Relaxed structures: TiGa2F8

Films of TiGa2F8 with (010) faces were cut to different thicknesses. Each has the bulk's composition, and bare surfaces. Indices refer to the conventional cell of the ordered crystal (C2/m). The in-plane lattice was held at the bulk's, and all atoms relaxed.

The (010) surface of TiGa2F8 (C2/m), 3.4 Å film, relaxed in HSE06:
11
Lattice="5.1833 0.0129 0 -0.1962 8.4158 0 0 0 15.701" pbc="T T F"
F 3.992 3.57 6.567
F 0.995 4.858 6.567
Ga 1.129 0.577 7.851
F 2.959 1.079 7.851
F 0.818 2.353 7.851
Ti -0.098 4.208 7.851
F 4.169 6.076 7.851
F 2.028 7.35 7.851
Ga 3.858 7.851 7.851
F 3.992 3.57 9.134
F 0.995 4.858 9.134

The (010) surface of TiGa2F8 (C2/m), 3.4 Å film, relaxed in PBEsol:
11
Lattice="5.1662 -0.0002 0 -0.2168 8.3862 0 0 0 15.701" pbc="T T F"
F 3.968 3.527 6.563
F 0.982 4.859 6.563
Ga 1.126 0.571 7.851
F 2.973 1.081 7.851
F 0.842 2.354 7.851
Ti -0.108 4.193 7.851
F 4.107 6.032 7.851
F 1.976 7.305 7.851
Ga 3.824 7.815 7.851
F 3.968 3.527 9.138
F 0.982 4.859 9.138

The (010) surface of TiGa2F8 (C2/m), 3.4 Å film, relaxed in r2SCAN:
11
Lattice="5.1144 -0.0433 0 -0.2846 8.3485 0 0 0 15.701" pbc="T T F"
F 3.887 3.451 6.563
F 0.943 4.854 6.563
Ga 1.114 0.576 7.851
F 2.943 1.052 7.851
F 0.829 2.355 7.851
Ti -0.142 4.174 7.851
F 4.001 5.95 7.851
F 1.887 7.253 7.851
Ga 3.715 7.729 7.851
F 3.887 3.451 9.138
F 0.943 4.854 9.138

The (010) surface of TiGa2F8 (C2/m), 6.9 Å film, relaxed in HSE06:
22
Lattice="5.1833 0.0129 0 -0.1962 8.4158 0 0 0 19.1271" pbc="T T F"
F 3.862 3.739 6.538
F 1.125 4.69 6.538
F 2.833 1.15 7.737
Ti -0.098 4.208 7.67
F 2.154 7.279 7.737
F 0.575 2.435 7.888
F 4.412 5.994 7.888
Ga 1.119 0.498 8.017
Ga 3.869 7.93 8.017
F 3.873 3.736 9.225
F 1.114 4.693 9.225
F 1.212 0.485 9.902
F 3.775 7.944 9.902
Ga 3.967 3.722 11.11
Ga 1.02 4.706 11.11
F 4.51 1.786 11.24
F 0.477 6.643 11.24
F 2.252 3.071 11.39
F 2.735 5.357 11.39
Ti 0 0 11.457
F 1.223 0.482 12.589
F 3.764 7.947 12.589

The (010) surface of TiGa2F8 (C2/m), 6.9 Å film, relaxed in PBEsol:
22
Lattice="5.1662 -0.0002 0 -0.2168 8.3862 0 0 0 19.1271" pbc="T T F"
F 3.829 3.707 6.523
F 1.12 4.679 6.523
F 2.842 1.151 7.747
Ti -0.108 4.193 7.662
F 2.108 7.235 7.747
F 0.572 2.42 7.883
F 4.377 5.966 7.883
Ga 1.117 0.484 8.035
Ga 3.832 7.902 8.035
F 3.834 3.702 9.207
F 1.115 4.684 9.207
F 1.223 0.491 9.92
F 3.726 7.895 9.92
Ga 3.94 3.708 11.093
Ga 1.009 4.678 11.093
F 4.485 1.773 11.244
F 0.464 6.613 11.244
F 2.216 3.042 11.38
F 2.733 5.344 11.38
Ti 0 0 11.465
F 1.229 0.485 12.604
F 3.721 7.901 12.604

The (010) surface of TiGa2F8 (C2/m), 6.9 Å film, relaxed in r2SCAN:
22
Lattice="5.1144 -0.0433 0 -0.2846 8.3485 0 0 0 19.1271" pbc="T T F"
F 3.754 3.613 6.529
F 1.076 4.692 6.529
Ti -0.142 4.174 7.667
F 2.829 1.123 7.762
F 2.001 7.182 7.762
F 0.585 2.42 7.899
F 4.245 5.885 7.899
Ga 1.105 0.494 8.035
Ga 3.725 7.811 8.035
F 3.759 3.619 9.213
F 1.071 4.687 9.213
F 1.214 0.512 9.915
F 3.616 7.793 9.915
Ga 3.867 3.636 11.092
Ga 0.963 4.669 11.092
F 4.387 1.711 11.228
F 0.443 6.594 11.228
F 2.143 3.008 11.365
F 2.687 5.297 11.365
Ti 0 0 11.46
F 1.218 0.517 12.598
F 3.612 7.788 12.598

The (010) surface of TiGa2F8 (C2/m), 10.3 Å film, relaxed in HSE06:
33
Lattice="5.1833 0.0129 0 -0.1962 8.4158 0 0 0 22.5533" pbc="T T F"
F 3.882 3.73 6.614
F 1.105 4.698 6.614
F 2.853 1.137 7.701
F 2.134 7.292 7.701
Ti -0.098 4.208 7.784
Ga 1.116 0.531 7.927
F 0.601 2.391 7.905
F 4.386 6.038 7.905
Ga 3.871 7.897 7.927
F 3.893 3.734 9.252
F 1.095 4.694 9.252
F 1.221 0.465 9.897
F 3.766 7.964 9.897
Ti 0 0 11.277
F 4.537 1.7 11.277
F 2.271 3.027 11.277
Ga 3.947 3.888 11.277
Ga 1.04 4.541 11.277
F 2.716 5.401 11.277
F 0.451 6.729 11.277
F 1.221 0.465 12.656
F 3.766 7.964 12.656
F 3.893 3.734 13.301
F 1.095 4.694 13.301
Ga 1.116 0.531 14.626
F 0.601 2.391 14.648
F 4.386 6.038 14.648
Ga 3.871 7.897 14.626
Ti -0.098 4.208 14.769
F 2.853 1.137 14.853
F 2.134 7.292 14.853
F 3.882 3.73 15.94
F 1.105 4.698 15.94

The (010) surface of TiGa2F8 (C2/m), 10.3 Å film, relaxed in PBEsol:
33
Lattice="5.1662 -0.0002 0 -0.2168 8.3862 0 0 0 22.5533" pbc="T T F"
F 3.849 3.699 6.617
F 1.1 4.687 6.617
F 2.865 1.138 7.699
F 2.085 7.248 7.699
Ti -0.108 4.193 7.794
Ga 1.117 0.517 7.935
F 0.606 2.378 7.913
F 4.343 6.008 7.913
Ga 3.833 7.869 7.935
F 3.862 3.69 9.257
F 1.087 4.696 9.257
F 1.233 0.462 9.9
F 3.717 7.924 9.9
Ti 0 0 11.277
F 4.518 1.698 11.277
F 2.237 2.994 11.277
Ga 3.925 3.851 11.277
Ga 1.024 4.535 11.277
F 2.712 5.392 11.277
F 0.432 6.688 11.277
F 1.233 0.462 12.653
F 3.717 7.924 12.653
F 3.862 3.69 13.296
F 1.087 4.696 13.296
Ga 1.117 0.517 14.618
F 0.606 2.378 14.641
F 4.343 6.008 14.641
Ga 3.833 7.869 14.618
Ti -0.108 4.193 14.759
F 2.865 1.138 14.854
F 2.085 7.248 14.854
F 3.849 3.699 15.936
F 1.1 4.687 15.936

The (010) surface of TiGa2F8 (C2/m), 10.3 Å film, relaxed in r2SCAN:
33
Lattice="5.1144 -0.0433 0 -0.2846 8.3485 0 0 0 22.5533" pbc="T T F"
F 3.777 3.604 6.623
F 1.053 4.701 6.623
F 2.85 1.109 7.721
F 1.98 7.196 7.721
Ti -0.142 4.174 7.802
Ga 1.105 0.525 7.941
F 0.621 2.383 7.935
F 4.209 5.922 7.935
Ga 3.725 7.78 7.941
F 3.782 3.599 9.263
F 1.047 4.706 9.263
F 1.222 0.486 9.899
F 3.608 7.82 9.899
Ti 0 0 11.277
F 4.416 1.639 11.277
F 2.154 2.964 11.277
Ga 3.852 3.772 11.277
Ga 0.978 4.534 11.277
F 2.676 5.341 11.277
F 0.414 6.666 11.277
F 1.222 0.486 12.654
F 3.608 7.82 12.654
F 3.782 3.599 13.29
F 1.047 4.706 13.29
Ga 1.105 0.525 14.612
F 0.621 2.383 14.618
F 4.209 5.922 14.618
Ga 3.725 7.78 14.612
F 2.85 1.109 14.832
Ti -0.142 4.174 14.751
F 1.98 7.196 14.832
F 3.777 3.604 15.93
F 1.053 4.701 15.93
